Crystal record: Ni2HgSn (P6mm)

This crystal was derived from Ni2HgSn (P-6m2; itself made from NiIn by substitution) by rearranging the Sn and Hg atoms into a pattern of space group P6mm.

Method
We optimised the atoms and lattice with plane-wave PBEsol in VASP, keeping the symmetry. For comparison we relaxed it with the machine-learned potential PET-OMat-S.

Computing times, on virtual CPUs of a shared server
Method | k-points | One run
PBEsol (VASP) | 7×7×4 | 2.4 min on 4 CPUs
SCAN (VASP) | 7×7×4 | 2.7 min on 12 CPUs
PET-OMat-S | n/a | under 1 s on 1 CPU
One run is the wall time to compute the 12-atom cell from scratch, at fixed geometry with those k-points, plus any analysis of its bands, orbitals and charges, which differs between methods.

The density of states is a broadened average over interpolated bands, and can be 20% or more from the value at the Fermi level itself. The properties listed below are for a state with no moment on Ni.

Structure
The crystal is hexagonal (P6mm). Its primitive cell in fractional coordinates:
a, b, c = 5.205, 5.205, 8.615 Å; α, β, γ = 90°, 90°, 120°
Ni 0.9975 0.4987 0.7622
Ni 0.4975 0.4987 0.7622
Ni 0.4975 0.9987 0.7622
Ni 0.9975 0.4987 0.2462
Ni 0.4975 0.4987 0.2462
Ni 0.4975 0.9987 0.2462
Sn 0.6641 0.3321 0.0058
Sn 0.3308 0.6654 0.0058
Sn 0.9975 0.9987 0.7416
Hg 0.6641 0.3321 0.5015
Hg 0.3308 0.6654 0.5015
Hg 0.9975 0.9987 0.263

Properties
Method | Formation energy (eV/atom) | Volume per atom (Å³) | Bulk modulus (GPa) | Density of states within 0.4 eV of E_F (states/eV per atom)
PBEsol | −0.133 | 16.84 | n/a | 0.64
PET-OMat-S | −0.072 | 17.58 | 104 | n/a

It has no band gap in PBEsol, and the states at the Fermi level are mainly Ni d.

Stability
At 0 K, PET-OMat-S finds no imaginary vibration in a supercell of 48 atoms. In PBEsol another ordering, of space group P-6m2, lies 8 meV/atom lower.